Relaxed structures: WGeSi

In WGeSi, one Si atom in 9 was replaced by Al or As. All runs used one cell of 27 atoms, in which the atoms and the lattice relaxed.

Al substituting for Si in WGeSi (I4mm), 1 in 9, relaxed in PBEsol:
{"group": "I4mm", "cell": {"a": 9.768, "c": 8.033}, "sites": [["Al", "2a", 0, 0, 0.3325], ["Ge", "2a", 0, 0, 0.6592], ["Ge", "8c", 0.1661, 0.1661, 0.1655], ["Ge", "8d", 0, 0.334, 0.6666], ["Si", "8c", 0.1665, 0.1665, 0.8367], ["Si", "8d", 0, 0.3317, 0.3387], ["W", "2a", 0, 0, 0.9908], ["W", "8c", 0.1695, 0.1695, 0.5001], ["W", "8d", 0, 0.3341, 0.9967]]}

As substituting for Si in WGeSi (I4mm), 1 in 9, relaxed in PBEsol:
{"group": "I4mm", "cell": {"a": 9.78, "c": 8.047}, "sites": [["As", "2a", 0, 0, 0.3365], ["Ge", "2a", 0, 0, 0.6709], ["Ge", "8c", 0.1699, 0.1699, 0.1637], ["Ge", "8d", 0, 0.3334, 0.6659], ["Si", "8c", 0.1665, 0.1665, 0.8384], ["Si", "8d", 0, 0.334, 0.3378], ["W", "2a", 0, 0, 0.9955], ["W", "8c", 0.1666, 0.1666, 0.496], ["W", "8d", 0, 0.3334, 0.9974]]}
